Relaxed structures: W7Mo

One point defect at a time was put into W7Mo: Mo vacancy; W-on-Mo antisite. The perfect cell has 32 atoms. Its lattice was held, and the atoms relaxed.

A neutral Mo vacancy in W7Mo (P-4m2), 32-atom cell, relaxed in r2SCAN (VASP):
{"group": "I-4m2", "cell": {"a": 10.126, "c": 10.089}, "sites": [["Mo", "2a", 0, 0, 0], ["Mo", "4f", 0, 0.5, 0.5006], ["W", "2c", 0, 0.5, 0.25], ["W", "2d", 0, 0.5, 0.75], ["W", "4e", 0, 0, 0.2596], ["W", "8i", 0, 0.2447, 0.6217], ["W", "8i", 0, 0.2495, 0.1245], ["W", "16j", 0.1247, 0.2497, 0.8741], ["W", "16j", 0.1256, 0.2494, 0.374]]}

A neutral Mo vacancy in W7Mo (P-4m2), 32-atom cell, relaxed in PBEsol (GPAW):
{"group": "I-4m2", "cell": {"a": 10.068, "c": 10.031}, "sites": [["Mo", "2a", 0, 0, 0], ["Mo", "4f", 0, 0.5, 0.5006], ["W", "2c", 0, 0.5, 0.25], ["W", "2d", 0, 0.5, 0.75], ["W", "4e", 0, 0, 0.2605], ["W", "8i", 0, 0.2453, 0.6216], ["W", "8i", 0, 0.2494, 0.1246], ["W", "16j", 0.1247, 0.2495, 0.874], ["W", "16j", 0.1256, 0.2496, 0.3742]]}

A neutral W-on-Mo antisite in W7Mo (P-4m2), 32-atom cell, relaxed in r2SCAN (VASP):
{"group": "I-4m2", "cell": {"a": 10.126, "c": 10.089}, "sites": [["Mo", "2a", 0, 0, 0], ["Mo", "4f", 0, 0.5, 0.0001], ["W", "2b", 0, 0, 0.5], ["W", "2c", 0, 0.5, 0.25], ["W", "2d", 0, 0.5, 0.75], ["W", "4e", 0, 0, 0.2487], ["W", "8i", 0, 0.2502, 0.6249], ["W", "8i", 0, 0.2502, 0.1247], ["W", "16j", 0.125, 0.2497, 0.3747], ["W", "16j", 0.1251, 0.25, 0.8746]]}

A neutral W-on-Mo antisite in W7Mo (P-4m2), 32-atom cell, relaxed in PBEsol (GPAW):
{"group": "I-4m2", "cell": {"a": 10.068, "c": 10.031}, "sites": [["Mo", "2a", 0, 0, 0], ["Mo", "4f", 0, 0.5, 0.0001], ["W", "2b", 0, 0, 0.5], ["W", "2c", 0, 0.5, 0.25], ["W", "2d", 0, 0.5, 0.75], ["W", "4e", 0, 0, 0.2486], ["W", "8i", 0, 0.2502, 0.1246], ["W", "8i", 0, 0.2502, 0.6249], ["W", "16j", 0.125, 0.2497, 0.3747], ["W", "16j", 0.1251, 0.25, 0.8747]]}
